Relaxed structures: In2Al2PAs3

In In2Al2PAs3, every In atom was replaced by Ga or Sb. Each began in the structure of In2Al2PAs3, and the atoms and the lattice relaxed within its symmetry.

In2Al2PAs3 (R3m), relaxed in r2SCAN (our DFT code):
{"group": "R3m", "cell": {"a": 4.128, "c": 40.543}, "sites": [["Al", "3a", 0, 0, 0.4356], ["Al", "3a", 0, 0, 0.6892], ["As", "3a", 0, 0, 0.0037], ["As", "3a", 0, 0, 0.4959], ["As", "3a", 0, 0, 0.75], ["In", "3a", 0, 0, 0.1872], ["In", "3a", 0, 0, 0.9384], ["P", "3a", 0, 0, 0.2499]]}

In2Al2PAs3 (R3m), relaxed in BEEF-vdW (VASP):
{"group": "R3m", "cell": {"a": 4.185, "c": 41.112}, "sites": [["Al", "3a", 0, 0, 0.4356], ["Al", "3a", 0, 0, 0.6893], ["As", "3a", 0, 0, 0.0039], ["As", "3a", 0, 0, 0.4958], ["As", "3a", 0, 0, 0.75], ["In", "3a", 0, 0, 0.1872], ["In", "3a", 0, 0, 0.9383], ["P", "3a", 0, 0, 0.2499]]}

In2Al2PAs3 (R3m), relaxed in B1WC (VASP):
{"group": "R3m", "cell": {"a": 4.1, "c": 40.23}, "sites": [["Al", "3a", 0, 0, 0.3109], ["Al", "3a", 0, 0, 0.5643], ["As", "3a", 0, 0, 0.25], ["As", "3a", 0, 0, 0.5038], ["As", "3a", 0, 0, 0.9965], ["In", "3a", 0, 0, 0.0617], ["In", "3a", 0, 0, 0.8127], ["P", "3a", 0, 0, 0.75]]}

Ga2Al2PAs3 (R3m), relaxed in r2SCAN (our DFT code):
{"group": "R3m", "cell": {"a": 3.973, "c": 38.952}, "sites": [["Al", "3a", 0, 0, 0.3132], ["Al", "3a", 0, 0, 0.5619], ["As", "3a", 0, 0, 0.0012], ["As", "3a", 0, 0, 0.25], ["As", "3a", 0, 0, 0.4989], ["Ga", "3a", 0, 0, 0.0643], ["Ga", "3a", 0, 0, 0.8106], ["P", "3a", 0, 0, 0.75]]}

Ga2Al2PAs3 (R3m), relaxed in PBEsol (our DFT code):
{"group": "R3m", "cell": {"a": 3.967, "c": 38.917}, "sites": [["Al", "3a", 0, 0, 0.4382], ["Al", "3a", 0, 0, 0.6868], ["As", "3a", 0, 0, 0.5012], ["As", "3a", 0, 0, 0.7499], ["As", "3a", 0, 0, 0.9987], ["Ga", "3a", 0, 0, 0.1895], ["Ga", "3a", 0, 0, 0.9356], ["P", "3a", 0, 0, 0.25]]}

Ga2Al2PAs3 (R3m), relaxed in BEEF-vdW (VASP):
{"group": "R3m", "cell": {"a": 4.028, "c": 39.485}, "sites": [["Al", "3a", 0, 0, 0.438], ["Al", "3a", 0, 0, 0.6869], ["As", "3a", 0, 0, 0.5009], ["As", "3a", 0, 0, 0.75], ["As", "3a", 0, 0, 0.9991], ["Ga", "3a", 0, 0, 0.1894], ["Ga", "3a", 0, 0, 0.9357], ["P", "3a", 0, 0, 0.25]]}

Ga2Al2PAs3 (R3m), relaxed in B1WC (VASP):
{"group": "R3m", "cell": {"a": 3.949, "c": 38.748}, "sites": [["Al", "3a", 0, 0, 0.4382], ["Al", "3a", 0, 0, 0.6868], ["As", "3a", 0, 0, 0.5013], ["As", "3a", 0, 0, 0.7499], ["As", "3a", 0, 0, 0.9987], ["Ga", "3a", 0, 0, 0.1895], ["Ga", "3a", 0, 0, 0.9356], ["P", "3a", 0, 0, 0.25]]}

Ga2Al2PAs3 (R3m), relaxed in LDA (CP2K):
{"group": "R3m", "cell": {"a": 3.939, "c": 38.628}, "sites": [["Al", "3a", 0, 0, 0.3132], ["Al", "3a", 0, 0, 0.5619], ["As", "3a", 0, 0, 0.0012], ["As", "3a", 0, 0, 0.2501], ["As", "3a", 0, 0, 0.4989], ["Ga", "3a", 0, 0, 0.0643], ["Ga", "3a", 0, 0, 0.8105], ["P", "3a", 0, 0, 0.75]]}

Sb2Al2PAs3 (R3m), unstable to distortion according to a learned potential, relaxed in PBEsol (our DFT code):
{"group": "R3m", "cell": {"a": 3.957, "c": 46.588}, "sites": [["Al", "3a", 0, 0, 0.3056], ["Al", "3a", 0, 0, 0.5681], ["As", "3a", 0, 0, 0.2517], ["As", "3a", 0, 0, 0.5139], ["As", "3a", 0, 0, 0.9896], ["P", "3a", 0, 0, 0.7504], ["Sb", "3a", 0, 0, 0.0547], ["Sb", "3a", 0, 0, 0.816]]}

Sb2Al2PAs3 (R3m), unstable to distortion according to a learned potential, relaxed in BEEF-vdW (VASP):
{"group": "R3m", "cell": {"a": 4.018, "c": 48.802}, "sites": [["Al", "3a", 0, 0, 0.3042], ["Al", "3a", 0, 0, 0.5688], ["As", "3a", 0, 0, 0.2512], ["As", "3a", 0, 0, 0.516], ["As", "3a", 0, 0, 0.9868], ["P", "3a", 0, 0, 0.749], ["Sb", "3a", 0, 0, 0.0547], ["Sb", "3a", 0, 0, 0.8194]]}

Sb2Al2PAs3 (R3m), unstable to distortion according to a learned potential, relaxed in LDA (VASP):
{"group": "R3m", "cell": {"a": 3.938, "c": 46.148}, "sites": [["Al", "3a", 0, 0, 0.432], ["Al", "3a", 0, 0, 0.6942], ["As", "3a", 0, 0, 0.01], ["As", "3a", 0, 0, 0.4863], ["As", "3a", 0, 0, 0.7482], ["P", "3a", 0, 0, 0.2493], ["Sb", "3a", 0, 0, 0.1845], ["Sb", "3a", 0, 0, 0.9454]]}

Ga2Al2PAs3 (R3m), held on the lattice of In2Al2PAs3, relaxed in r2SCAN (our DFT code):
{"group": "R3m", "cell": {"a": 4.129, "c": 40.534}, "sites": [["Al", "3a", 0, 0, 0.438], ["Al", "3a", 0, 0, 0.6869], ["As", "3a", 0, 0, 0.5011], ["As", "3a", 0, 0, 0.75], ["As", "3a", 0, 0, 0.9991], ["Ga", "3a", 0, 0, 0.1893], ["Ga", "3a", 0, 0, 0.9359], ["P", "3a", 0, 0, 0.2498]]}

Ga2Al2PAs3 (R3m), held on the lattice of In2Al2PAs3, relaxed in PBEsol (our DFT code):
{"group": "R3m", "cell": {"a": 4.12, "c": 40.402}, "sites": [["Al", "3a", 0, 0, 0.3132], ["Al", "3a", 0, 0, 0.5619], ["As", "3a", 0, 0, 0.0011], ["As", "3a", 0, 0, 0.25], ["As", "3a", 0, 0, 0.4988], ["Ga", "3a", 0, 0, 0.0643], ["Ga", "3a", 0, 0, 0.8106], ["P", "3a", 0, 0, 0.7502]]}

Ga2Al2PAs3 (R3m), held on the lattice of In2Al2PAs3, relaxed in BEEF-vdW (VASP):
{"group": "R3m", "cell": {"a": 4.185, "c": 41.097}, "sites": [["Al", "3a", 0, 0, 0.3129], ["Al", "3a", 0, 0, 0.5621], ["As", "3a", 0, 0, 0.0005], ["As", "3a", 0, 0, 0.25], ["As", "3a", 0, 0, 0.4993], ["Ga", "3a", 0, 0, 0.0641], ["Ga", "3a", 0, 0, 0.8108], ["P", "3a", 0, 0, 0.7503]]}

Ga2Al2PAs3 (R3m), held on the lattice of In2Al2PAs3, relaxed in LDA (CP2K):
{"group": "R3m", "cell": {"a": 4.091, "c": 40.127}, "sites": [["Al", "3a", 0, 0, 0.3132], ["Al", "3a", 0, 0, 0.5619], ["As", "3a", 0, 0, 0.001], ["As", "3a", 0, 0, 0.25], ["As", "3a", 0, 0, 0.4988], ["Ga", "3a", 0, 0, 0.0642], ["Ga", "3a", 0, 0, 0.8106], ["P", "3a", 0, 0, 0.7502]]}
